Relaxed structures: PF3

Hydrostatic pressure was applied to PF3. The atoms and the lattice relaxed at each pressure.

PF3 (Ama2), relaxed in rVV10 (Quantum ESPRESSO):
{"group": "Ama2", "cell": {"a": 7.78, "b": 8.022, "c": 4.284}, "sites": [["F", "4b", 0.25, 0.4953, 0.3323], ["F", "8c", 0.0949, 0.3376, 0.7224], ["P", "4b", 0.25, 0.3078, 0.4759]]}

PF3 (Ama2), relaxed in LDA (our DFT code):
{"group": "Ama2", "cell": {"a": 7.64, "b": 7.713, "c": 4.188}, "sites": [["F", "4b", 0.25, 0.489, 0.3318], ["F", "8c", 0.0962, 0.3307, 0.7223], ["P", "4b", 0.25, 0.299, 0.4764]]}

PF3 (Ama2), relaxed in r2SCAN+D3(BJ)-ATM (our DFT code):
{"group": "Ama2", "cell": {"a": 7.96, "b": 8.056, "c": 4.331}, "sites": [["F", "4b", 0.25, 0.4909, 0.3428], ["F", "8c", 0.1018, 0.335, 0.7158], ["P", "4b", 0.25, 0.3085, 0.4784]]}

PF3 (Ama2), relaxed in SCAN+rVV10 (VASP) (doubtful: the pseudopotential, basis or grid may have caused an error):
{"group": "Ama2", "cell": {"a": 7.69, "b": 7.865, "c": 4.159}, "sites": [["F", "4b", 0.25, 0.4998, 0.3352], ["F", "8c", 0.0967, 0.3391, 0.7221], ["P", "4b", 0.25, 0.3117, 0.4735]]}

PF3 (Ama2), relaxed in HSE06+D3(BJ) (our DFT code):
{"group": "Ama2", "cell": {"a": 8.064, "b": 8.188, "c": 4.477}, "sites": [["F", "4b", 0.25, 0.4844, 0.3475], ["F", "8c", 0.1042, 0.3343, 0.7111], ["P", "4b", 0.25, 0.3069, 0.4833]]}

PF3 (Ama2), at 0.5 GPa, relaxed in r2SCAN+D3(BJ) (our DFT code) (doubtful):
{"group": "Ama2", "cell": {"a": 7.748, "b": 7.974, "c": 4.19}, "sites": [["F", "4b", 0.25, 0.0013, 0.8382], ["F", "8c", 0.0979, 0.3418, 0.7203], ["P", "4b", 0.25, 0.316, 0.4741]]}

PF3 (Ama2), at 0.5 GPa, relaxed in rVV10 (Quantum ESPRESSO):
{"group": "Ama2", "cell": {"a": 7.642, "b": 8.004, "c": 4.153}, "sites": [["F", "4b", 0.25, 0.0053, 0.8302], ["F", "8c", 0.0923, 0.3432, 0.7261], ["P", "4b", 0.25, 0.3156, 0.4705]]}

PF3 (Ama2), at 0.5 GPa, relaxed in LDA (our DFT code):
{"group": "Ama2", "cell": {"a": 7.511, "b": 7.706, "c": 4.055}, "sites": [["F", "4b", 0.25, 0.0016, 0.8293], ["F", "8c", 0.0936, 0.3392, 0.7263], ["P", "4b", 0.25, 0.3097, 0.4711]]}

PF3 (Ama2), at 0.5 GPa, relaxed in r2SCAN+D3(BJ)-ATM (our DFT code):
{"group": "Ama2", "cell": {"a": 7.764, "b": 7.984, "c": 4.198}, "sites": [["F", "4b", 0.25, 0.0008, 0.8387], ["F", "8c", 0.0982, 0.3415, 0.72], ["P", "4b", 0.25, 0.3158, 0.4743]]}

PF3 (Ama2), at 0.5 GPa, relaxed in SCAN+rVV10 (VASP) (doubtful: the pseudopotential, basis or grid may have caused an error):
{"group": "Ama2", "cell": {"a": 7.556, "b": 7.847, "c": 4.067}, "sites": [["F", "4b", 0.25, 0.0072, 0.8331], ["F", "8c", 0.0941, 0.3439, 0.7249], ["P", "4b", 0.25, 0.3177, 0.4699]]}

PF3 (Ama2), at 0.5 GPa, relaxed in HSE06+D3(BJ) (our DFT code):
{"group": "Ama2", "cell": {"a": 7.85, "b": 8.066, "c": 4.316}, "sites": [["F", "4b", 0.25, 0.4941, 0.3421], ["F", "8c", 0.1003, 0.3399, 0.716], ["P", "4b", 0.25, 0.313, 0.4789]]}

PF3 (Ama2), at 0.5 GPa, relaxed in PBEsol+D3(BJ) (SIESTA):
{"group": "Ama2", "cell": {"a": 7.321, "b": 7.708, "c": 3.891}, "sites": [["F", "4b", 0.25, 0.0109, 0.817], ["F", "8c", 0.0864, 0.3439, 0.7367], ["P", "4b", 0.25, 0.3132, 0.4626]]}

PF3 (Ama2), at 1 GPa, relaxed in r2SCAN+D3(BJ) (our DFT code) (doubtful):
{"group": "Ama2", "cell": {"a": 7.622, "b": 7.922, "c": 4.107}, "sites": [["F", "4b", 0.25, 0.0064, 0.8356], ["F", "8c", 0.0955, 0.3446, 0.723], ["P", "4b", 0.25, 0.3193, 0.4714]]}

PF3 (Ama2), at 1 GPa, relaxed in rVV10 (Quantum ESPRESSO):
{"group": "Ama2", "cell": {"a": 7.541, "b": 7.969, "c": 4.076}, "sites": [["F", "4b", 0.25, 0.0103, 0.8285], ["F", "8c", 0.0903, 0.3456, 0.7285], ["P", "4b", 0.25, 0.3189, 0.4674]]}

PF3 (Ama2), at 1 GPa, relaxed in LDA (our DFT code):
{"group": "Ama2", "cell": {"a": 7.416, "b": 7.678, "c": 3.981}, "sites": [["F", "4b", 0.25, 0.0071, 0.8274], ["F", "8c", 0.0917, 0.3425, 0.7287], ["P", "4b", 0.25, 0.3137, 0.4681]]}

PF3 (Ama2), at 1 GPa, relaxed in r2SCAN+D3(BJ)-ATM (our DFT code):
{"group": "Ama2", "cell": {"a": 7.635, "b": 7.93, "c": 4.114}, "sites": [["F", "4b", 0.25, 0.0061, 0.836], ["F", "8c", 0.0957, 0.3444, 0.7227], ["P", "4b", 0.25, 0.3192, 0.4715]]}

PF3 (Ama2), at 1 GPa, relaxed in SCAN+rVV10 (VASP) (doubtful: the pseudopotential, basis or grid may have caused an error):
{"group": "Ama2", "cell": {"a": 7.475, "b": 7.802, "c": 4.007}, "sites": [["F", "4b", 0.25, 0.0105, 0.831], ["F", "8c", 0.0925, 0.3456, 0.727], ["P", "4b", 0.25, 0.3195, 0.4679]]}

PF3 (Ama2), at 1 GPa, relaxed in HSE06+D3(BJ) (our DFT code):
{"group": "Ama2", "cell": {"a": 7.707, "b": 7.998, "c": 4.205}, "sites": [["F", "4b", 0.25, 0.0006, 0.8388], ["F", "8c", 0.0977, 0.3433, 0.7194], ["P", "4b", 0.25, 0.3171, 0.4754]]}

PF3 (Ama2), at 1 GPa, relaxed in PBEsol+D3(BJ) (SIESTA):
{"group": "Ama2", "cell": {"a": 7.275, "b": 7.718, "c": 3.836}, "sites": [["F", "4b", 0.25, 0.0149, 0.8175], ["F", "8c", 0.0854, 0.3455, 0.7381], ["P", "4b", 0.25, 0.3164, 0.4593]]}

PF3 (Ama2), at 1.5 GPa, relaxed in r2SCAN+D3(BJ) (our DFT code) (doubtful):
{"group": "Ama2", "cell": {"a": 7.526, "b": 7.878, "c": 4.045}, "sites": [["F", "4b", 0.25, 0.01, 0.8335], ["F", "8c", 0.0936, 0.3464, 0.7251], ["P", "4b", 0.25, 0.3214, 0.4692]]}

PF3 (Ama2), at 1.5 GPa, relaxed in rVV10 (Quantum ESPRESSO):
{"group": "Ama2", "cell": {"a": 7.46, "b": 7.934, "c": 4.019}, "sites": [["F", "4b", 0.25, 0.0137, 0.8269], ["F", "8c", 0.0887, 0.3472, 0.7305], ["P", "4b", 0.25, 0.3209, 0.4651]]}

PF3 (Ama2), at 1.5 GPa, relaxed in LDA (our DFT code):
{"group": "Ama2", "cell": {"a": 7.34, "b": 7.652, "c": 3.925}, "sites": [["F", "4b", 0.25, 0.011, 0.826], ["F", "8c", 0.0902, 0.3446, 0.7306], ["P", "4b", 0.25, 0.3163, 0.4658]]}

PF3 (Ama2), at 1.5 GPa, relaxed in r2SCAN+D3(BJ)-ATM (our DFT code):
{"group": "Ama2", "cell": {"a": 7.537, "b": 7.886, "c": 4.052}, "sites": [["F", "4b", 0.25, 0.0098, 0.8339], ["F", "8c", 0.0938, 0.3463, 0.7248], ["P", "4b", 0.25, 0.3213, 0.4694]]}

PF3 (Ama2), at 1.5 GPa, relaxed in SCAN+rVV10 (VASP) (doubtful: the pseudopotential, basis or grid may have caused an error):
{"group": "Ama2", "cell": {"a": 7.393, "b": 7.784, "c": 3.956}, "sites": [["F", "4b", 0.25, 0.0141, 0.8298], ["F", "8c", 0.0909, 0.3475, 0.7287], ["P", "4b", 0.25, 0.3221, 0.4657]]}

PF3 (Ama2), at 1.5 GPa, relaxed in HSE06+D3(BJ) (our DFT code):
{"group": "Ama2", "cell": {"a": 7.604, "b": 7.933, "c": 4.132}, "sites": [["F", "4b", 0.25, 0.0043, 0.8362], ["F", "8c", 0.0958, 0.3448, 0.7218], ["P", "4b", 0.25, 0.3188, 0.4731]]}

PF3 (Ama2), at 1.5 GPa, relaxed in PBEsol+D3(BJ) (SIESTA):
{"group": "Ama2", "cell": {"a": 7.23, "b": 7.715, "c": 3.795}, "sites": [["F", "4b", 0.25, 0.0176, 0.8168], ["F", "8c", 0.0844, 0.3471, 0.7394], ["P", "4b", 0.25, 0.3186, 0.4572]]}

PF3 (Ama2), at 2 GPa, relaxed in r2SCAN+D3(BJ) (our DFT code) (doubtful):
{"group": "Ama2", "cell": {"a": 7.446, "b": 7.844, "c": 3.994}, "sites": [["F", "4b", 0.25, 0.0129, 0.8319], ["F", "8c", 0.0921, 0.3478, 0.7268], ["P", "4b", 0.25, 0.323, 0.4673]]}

PF3 (Ama2), at 2 GPa, relaxed in rVV10 (Quantum ESPRESSO):
{"group": "Ama2", "cell": {"a": 7.393, "b": 7.905, "c": 3.972}, "sites": [["F", "4b", 0.25, 0.0163, 0.8257], ["F", "8c", 0.0874, 0.3483, 0.7321], ["P", "4b", 0.25, 0.3223, 0.4631]]}

PF3 (Ama2), at 2 GPa, relaxed in LDA (our DFT code):
{"group": "Ama2", "cell": {"a": 7.276, "b": 7.628, "c": 3.881}, "sites": [["F", "4b", 0.25, 0.0139, 0.8248], ["F", "8c", 0.0889, 0.346, 0.7321], ["P", "4b", 0.25, 0.318, 0.4638]]}

PF3 (Ama2), at 2 GPa, relaxed in r2SCAN+D3(BJ)-ATM (our DFT code):
{"group": "Ama2", "cell": {"a": 7.457, "b": 7.849, "c": 4.001}, "sites": [["F", "4b", 0.25, 0.0126, 0.8322], ["F", "8c", 0.0923, 0.3476, 0.7266], ["P", "4b", 0.25, 0.3228, 0.4676]]}

PF3 (Ama2), at 2 GPa, relaxed in SCAN+rVV10 (VASP) (doubtful: the pseudopotential, basis or grid may have caused an error):
{"group": "Ama2", "cell": {"a": 7.33, "b": 7.75, "c": 3.917}, "sites": [["F", "4b", 0.25, 0.0162, 0.8284], ["F", "8c", 0.0896, 0.3483, 0.7301], ["P", "4b", 0.25, 0.3229, 0.4642]]}

PF3 (Ama2), at 2 GPa, relaxed in HSE06+D3(BJ) (our DFT code):
{"group": "Ama2", "cell": {"a": 7.521, "b": 7.885, "c": 4.072}, "sites": [["F", "4b", 0.25, 0.0074, 0.8342], ["F", "8c", 0.0942, 0.3461, 0.7238], ["P", "4b", 0.25, 0.3204, 0.4711]]}

PF3 (Ama2), at 2 GPa, relaxed in PBEsol+D3(BJ) (SIESTA):
{"group": "Ama2", "cell": {"a": 7.165, "b": 7.716, "c": 3.76}, "sites": [["F", "4b", 0.25, 0.0198, 0.8162], ["F", "8c", 0.0833, 0.3482, 0.7408], ["P", "4b", 0.25, 0.3203, 0.4552]]}
